Computed properties of CsNiFeAs2 (I-4m2)

This crystal was built from KNiFeAs2 (I-4m2; itself made from KFe2As2 by substitution) by replacing K by Cs.

We optimised the atoms and lattice with plane-wave PBE in VASP, keeping the symmetry. We then ran LAK (VASP) on the result. For comparison we relaxed it with the machine-learned potential PET-OMat-S.

Computing times, on virtual CPUs of a shared server
Method | k-points | One run
PBE (VASP) | 9×9×9 | 99 s on 1 CPU
LAK (VASP) | 9×9×9 | 9.7 min on 2 CPUs
PET-OMat-S | n/a | under 1 s on 1 CPU
One run is the wall time to compute the 5-atom cell from scratch, at fixed geometry with those k-points, plus any analysis of its bands, orbitals and charges, which differs between methods.

The density of states is a broadened average over interpolated bands, and can be 20% or more from the value at the Fermi level itself. The properties listed below are for a state with no moment on Fe or Ni. The k-mesh alone can make changes of about 3% in the density of states, so its trend here is hardly resolved.

The crystal is tetragonal (I-4m2). Its primitive cell in fractional coordinates:
a, b, c = 3.84, 3.84, 8.054 Å; α, β, γ = 103.79°, 76.21°, 90°
Cs 0 0 0
Fe 0.75 0.75 0.5
Ni 0.25 0.25 0.5
As 0.6626 0.3374 0.6748
As 0.3374 0.6626 0.3252

Formation energy (eV/atom): PBE gives −0.363, PET-OMat-S gives −0.350
Volume per atom (Å³): PBE gives 22.36, PET-OMat-S gives 22.36
Bulk modulus (GPa): PET-OMat-S gives 39
Density of states at E_F (states/eV per atom): PBE gives 0.52, LAK gives 0.42

It has no band gap in PBE, and the states at the Fermi level are mainly Fe d and Ni d.

At 0 K, PET-OMat-S finds no imaginary vibration in a supercell of 20 atoms.